Relaxed structures: Co

The crystal structure of Co was changed from Pm-3n to hcp, fcc or bcc. The composition was held, and the atoms and the lattice relaxed within each structure's symmetry.

Co (Pm-3n), spin-polarized, relaxed in LDA (GPAW):
{"group": "Pm-3n", "cell": {"a": 4.357}, "sites": [["Co", "2a", 0, 0, 0], ["Co", "6c", 0, 0.5, 0.25]]}

Co (P63/mmc), spin-polarized, relaxed in r2SCAN-L (VASP):
{"group": "P6_3/mmc", "cell": {"a": 2.478, "c": 4.001}, "sites": [["Co", "2c", "1/3", "2/3", 0.25]]}

Co (Fm-3m), spin-polarized, relaxed in r2SCAN-L (VASP):
{"group": "Fm-3m", "cell": {"a": 3.501}, "sites": [["Co", "4a", 0, 0, 0]]}

Co (Im-3m), spin-polarized, unstable to distortion according to a learned potential, relaxed in r2SCAN (our DFT code):
{"group": "Im-3m", "cell": {"a": 2.801}, "sites": [["Co", "2a", 0, 0, 0]]}

Co (Im-3m), spin-polarized, unstable to distortion according to a learned potential, relaxed in LDA (GPAW):
{"group": "Im-3m", "cell": {"a": 2.74}, "sites": [["Co", "2a", 0, 0, 0]]}

Co (Im-3m), spin-polarized, unstable to distortion according to a learned potential, relaxed in r2SCAN-L (VASP):
{"group": "Im-3m", "cell": {"a": 2.794}, "sites": [["Co", "2a", 0, 0, 0]]}
